Crystal record: K4MgCo3F12 (C2)

The starting structure is that of K4MgCu3F12 (Cmmm), with Cu replaced by Co.

Method
VASP relaxed the atoms and the lattice in PBE+U, with PBE PAW potentials (F, Mg, K_sv, Co), a 520 eV cutoff, Gaussian smearing of 0.05 eV, U = 3.32 eV on Co d and 3×3×6 k-points along the computed cell's own vectors. r2SCAN was run once at that geometry, with no U, from the same starting spins. The spins are collinear and spin–orbit coupling is left out, so no moment has an orbital part. An atom's moment is the part within a sphere round it, so the atoms' moments needn't add up to the cell's. In a test, such moments on V to Ni lay typically 0.2 to 0.4 μB from measured ordered moments. In a test, a search of spin orders like the one below ended with antiparallel spins for three in four known antiferromagnets, and with parallel ones for seven in eight ferromagnets.

Computing times, on virtual CPUs of a shared server
Method | k-points | Work | Runs | Total CPU time
PBE+U (VASP) | 3×3×6 | 1 cell of 20 atoms, relaxed | 14 | 15 h
r2SCAN (VASP) | 3×3×6 | 1 cell of 20 atoms, fixed geometry | 1 | 7.8 h
A total includes any relaxation, mostly from another method's geometry, and further runs for band edges, spin states, other properties or references, whose cells and meshes can differ.

The relaxed crystal lies within 0.1 Å of the higher symmetry Cmmm. In a test of crystals so near a higher symmetry, about one in twenty had stopped over 1 meV per atom short of its minimum. The PBE+U formation energy is against the pure elements, each relaxed by the same method but with no U on Co. It includes the fitted corrections of Wang et al. (2021) that the Materials Project uses: −0.462 eV for each F and −1.638 eV for each Co. In a test on known compounds, such values lay typically 0.05 eV per atom from measured enthalpies, and over 0.18 in one case of ten. It doesn't show whether the crystal is stable against other compounds.

Structure
The crystal is monoclinic (C2). Its 20-atom cell in POSCAR format:
K4MgCo3F12
1.0
4.1005 -8.2016 0.0009
4.1005 8.2016 -0.0009
0 -0.0005 4.1081
F Mg K Co
12 1 4 3
Direct
0.2473 0.2463 0.9981
0.0015 0.499 0.9947
0.7542 0.7532 0.9981
0.4999 0.0005 0.0016
0.6262 0.3744 0.9954
0.3753 0.6252 0.0009
0.1232 0.8771 0.9972
0.8781 0.1222 0.999
0.501 0.5 0.4981
0.2494 0.7511 0.4987
0.0005 0.9995 0.4981
0.752 0.2484 0.4976
0.001 0 0.9981
0.8741 0.6243 0.503
0.6252 0.8732 0.4933
0.3769 0.1253 0.4991
0.1262 0.3759 0.4972
0.7522 0.2481 0.9974
0.5005 0.4995 0.9981
0.2491 0.7512 0.9989

Spin moments in μB, in the same order of atoms:
PBE+U: 0.03 0.00 0.02 0.00 0.05 0.00 −0.02 0.03 0.05 −0.05 0.00 0.05 0.00 0.00 0.00 0.00 0.00 2.80 2.80 −2.78
r2SCAN: 0.02 0.01 0.02 0.01 0.07 0.01 −0.03 0.04 0.07 −0.06 0.00 0.04 0.00 0.00 0.00 0.00 0.00 2.75 2.76 −2.75

Results
Net spin moment of the 20-atom cell: PBE+U gives 3.00 μB, r2SCAN gives 3.00 μB
Formation energy: PBE+U gives −2.899 eV/atom
Volume: PBE+U gives 13.82 Å³ per atom

In PBE+U the state given has antiparallel spins that don't cancel, and a gap at the computed k-points. Its spins started with sizes of 4 μB on Co. The crystal was first relaxed from a start with parallel spins, and two other patterns of signs were then tried at that geometry. The lower lay 560 meV per atom of Co below the first state, so it was relaxed in its turn and was taken further. The first had parallel spins, with a net moment of 9.00 μB for this cell. An order that wasn't tried may lie lower. While the symmetry was kept, the lowest of these states had partly filled d levels and no gap. So it was relaxed again with no symmetry, which lets the d orbitals fill otherwise. That lowered it by 59 meV per atom, and gave the structure and values here. The orders weren't compared again. Any distortions of under 0.02 Å were then averaged out. The crystal started in the space group Cmmm and ended in C2. That change may belong to this one state at 0 K, and need not be seen in a sample.